Relaxed structures: InGeTe3

The amount of P in a sheet of InGeTe3 was varied, by putting it in place of one Te atom in cells of 40 and 10 atoms. In each cell the atoms and the in-plane lattice relaxed.

A sheet of InGeTe3, relaxed in r2SCAN (our DFT code):
10
Lattice="7.1801 0 0 -3.5901 6.2182 0 0 0 16.9035" pbc="T T F"
Te 2.347 0.081 6.554
Te 5.937 1.992 6.554
Te 2.487 4.145 6.554
Ge 0 4.145 7.246
In 0 0 8.452
In 3.59 2.073 8.452
Ge 0 4.145 9.657
Te 4.833 0.081 10.35
Te 1.243 1.992 10.35
Te 4.694 4.145 10.35

A sheet of InGeTe3, relaxed in PBEsol (our DFT code):
10
Lattice="7.0929 0 0 -3.5464 6.1426 0 0 0 16.9035" pbc="T T F"
Te 2.304 0.105 6.553
Te 5.85 1.942 6.553
Te 2.486 4.095 6.553
Ge 0 4.095 7.243
In 0 0 8.452
In 3.546 2.048 8.452
Ge 0 4.095 9.66
Te 4.789 0.105 10.351
Te 1.243 1.942 10.351
Te 4.607 4.095 10.351

A sheet of InGeTe3, relaxed in PBEsol+D3 (GPAW):
10
Lattice="7.0555 0 0 -3.5277 6.1102 0 0 0 16.9035" pbc="T T F"
Te 2.288 0.111 6.553
Te 5.815 1.926 6.553
Te 2.48 4.073 6.553
Ge 0 4.073 7.242
In 0 0 8.452
In 3.528 2.037 8.452
Ge 0 4.073 9.661
Te 4.768 0.111 10.351
Te 1.24 1.926 10.351
Te 4.575 4.073 10.351

A sheet of InGeTe3, relaxed in HSE06 (our DFT code):
10
Lattice="7.152 0 0 -3.576 6.1938 0 0 0 16.9035" pbc="T T F"
Te 2.335 0.086 6.561
Te 5.911 1.979 6.561
Te 2.483 4.129 6.561
Ge 0 4.129 7.247
In 0 0 8.452
In 3.576 2.065 8.452
Ge 0 4.129 9.657
Te 4.817 0.086 10.342
Te 1.241 1.979 10.342
Te 4.669 4.129 10.342

P substituting for Te in a sheet of InGeTe3, 4.17% P, relaxed in r2SCAN (our DFT code):
40
Lattice="14.2311 0 0 -7.1155 12.3254 0 0 0 16.9035" pbc="T T F"
Te 2.282 0.085 6.494
Te 9.473 0.111 6.519
Te 5.846 1.989 6.507
Te 9.61 4.108 6.533
Te 5.846 6.228 6.507
Te 2.282 8.132 6.494
Te 9.473 8.106 6.519
Te -1.077 10.257 6.52
Te 6.038 10.286 6.52
Te -1.13 2.03 6.608
Te -1.13 6.187 6.608
P 2.477 4.108 6.798
Ge 7.115 4.108 7.229
Ge -3.56 10.286 7.213
Ge 3.555 10.257 7.213
Ge 0.254 4.108 7.365
In 7.08 0.041 8.387
In 10.717 2.061 8.449
In 3.416 2.215 8.369
In 3.416 6.002 8.369
In -3.514 6.156 8.449
In 7.08 8.176 8.387
In 0.025 0.016 8.472
In 0.025 8.201 8.472
Ge 7.115 4.108 9.645
Ge 3.548 10.247 9.625
Ge -3.567 10.296 9.625
Ge 0.002 4.108 9.764
Te 4.725 0.175 10.275
Te 8.364 1.953 10.329
Te 8.364 6.264 10.329
Te 4.725 8.042 10.275
Te 8.178 10.243 10.329
Te 1.062 10.299 10.329
Te 11.911 0.056 10.37
Te 4.671 4.108 10.429
Te 11.733 4.108 10.404
Te -2.32 8.161 10.37
Te 1.217 1.944 10.484
Te 1.217 6.273 10.484

P substituting for Te in a sheet of InGeTe3, 4.17% P, relaxed in PBEsol (our DFT code):
40
Lattice="14.0421 0 0 -7.0211 12.1638 0 0 0 16.9035" pbc="T T F"
Te 2.228 0.102 6.489
Te 9.333 0.139 6.521
Te 5.753 1.934 6.503
Te 9.512 4.055 6.53
Te 5.753 6.175 6.503
Te 2.228 8.007 6.489
Te 9.333 7.97 6.521
Te -1.027 10.111 6.523
Te 5.994 10.161 6.523
Te -1.129 1.98 6.604
Te -1.129 6.13 6.604
P 2.472 4.055 6.77
Ge 7.019 4.055 7.229
Ge -3.511 10.149 7.213
Ge 3.51 10.124 7.213
Ge 0.254 4.055 7.356
In 6.988 0.039 8.389
In 3.369 2.182 8.357
In 3.369 5.927 8.357
In 6.988 8.07 8.389
In 0.025 0.016 8.483
In 10.576 2.034 8.451
In -3.466 6.075 8.451
In 0.025 8.093 8.483
Ge 3.503 10.113 9.631
Ge -3.518 10.16 9.631
Ge 7.018 4.055 9.651
Ge 0.003 4.055 9.762
Te 4.665 0.215 10.269
Te 8.27 1.901 10.334
Te 8.27 6.208 10.334
Te 4.665 7.894 10.269
Te 8.038 10.102 10.337
Te 1.017 10.171 10.337
Te 11.768 0.084 10.381
Te 4.571 4.055 10.43
Te 11.547 4.055 10.41
Te -2.274 8.025 10.381
Te 1.228 1.894 10.479
Te 1.228 6.215 10.479

P substituting for Te in a sheet of InGeTe3, 4.17% P, relaxed in HSE06 (our DFT code):
40
Lattice="14.174 0 0 -7.087 12.261 0 0 0 16.9035" pbc="T T F"
Te 2.267 0.085 6.496
Te 9.437 0.12 6.526
Te 5.826 1.971 6.51
Te 9.583 4.087 6.543
Te 5.826 6.203 6.51
Te 2.267 8.089 6.496
Te 9.437 8.054 6.526
Te -1.063 10.201 6.53
Te 6.024 10.234 6.53
Te -1.125 2.014 6.619
Te -1.125 6.16 6.619
P 2.478 4.087 6.803
Ge 7.092 4.087 7.23
Ge -3.543 10.231 7.212
Ge 3.544 10.204 7.212
Ge 0.252 4.087 7.375
In 7.05 0.046 8.383
In 3.398 2.201 8.368
In 3.398 5.973 8.368
In 7.05 8.128 8.383
In 0.028 0.018 8.476
In 10.674 2.046 8.451
In -3.5 6.128 8.451
In 0.028 8.156 8.476
Ge 7.086 4.087 9.644
Ge -3.557 10.242 9.622
Ge 3.53 10.193 9.622
Ge -0.004 4.087 9.771
Te 4.701 0.188 10.261
Te 8.333 1.935 10.322
Te 8.333 6.239 10.322
Te 4.701 7.986 10.261
Te 1.049 10.248 10.318
Te 8.136 10.187 10.318
Te 11.866 0.058 10.366
Te 4.647 4.087 10.426
Te 11.673 4.087 10.397
Te -2.308 8.116 10.366
Te 1.212 1.928 10.482
Te 1.212 6.246 10.482

P substituting for Te in a sheet of InGeTe3, 16.7% P, relaxed in r2SCAN (our DFT code):
10
Lattice="6.9258 0 0 -3.4629 6.1 0 0 0 16.9035" pbc="T T F"
Te 2.327 0.035 6.501
Te 5.79 1.998 6.501
P 2.437 4.067 6.748
Ge 0.224 4.067 7.291
In 3.366 2.152 8.295
In 3.366 5.981 8.295
Ge -0.011 4.067 9.7
Te 4.607 0.185 10.385
Te 1.144 1.848 10.385
Te 4.454 4.067 10.416

P substituting for Te in a sheet of InGeTe3, 16.7% P, relaxed in PBEsol (our DFT code):
10
Lattice="6.7846 0 0 -3.3923 6.0063 0 0 0 16.9035" pbc="T T F"
Te 2.282 0.051 6.481
Te 5.674 1.951 6.481
P 2.422 4.004 6.718
Ge 0.229 4.004 7.326
In 3.324 2.126 8.265
In 3.324 5.882 8.265
Ge -0.001 4.004 9.738
Te 4.492 0.274 10.398
Te 1.1 1.728 10.398
Te 4.292 4.004 10.447

P substituting for Te in a sheet of InGeTe3, 16.7% P, relaxed in PBEsol+D3 (GPAW):
10
Lattice="6.7568 0 0 -3.3784 5.9713 0 0 0 16.9035" pbc="T T F"
Te 2.266 0.059 6.483
Te 5.644 1.931 6.483
P 2.42 3.981 6.718
Ge 0.222 3.981 7.321
In 3.311 2.111 8.271
In 3.311 5.851 8.271
Ge -0.005 3.981 9.737
Te 4.485 0.271 10.395
Te 1.106 1.719 10.395
Te 4.267 3.981 10.444

P substituting for Te in a sheet of InGeTe3, 16.7% P, relaxed in HSE06 (our DFT code):
10
Lattice="6.8657 0 0 -3.4329 6.0479 0 0 0 16.9035" pbc="T T F"
Te 2.327 0.034 6.493
Te -1.106 1.982 6.493
P 2.427 4.032 6.737
Ge 0.231 4.032 7.331
In 3.368 2.14 8.25
In 3.368 5.924 8.25
Ge -0.009 4.032 9.735
Te 4.527 0.243 10.402
Te 1.094 1.773 10.402
Te 4.37 4.032 10.426
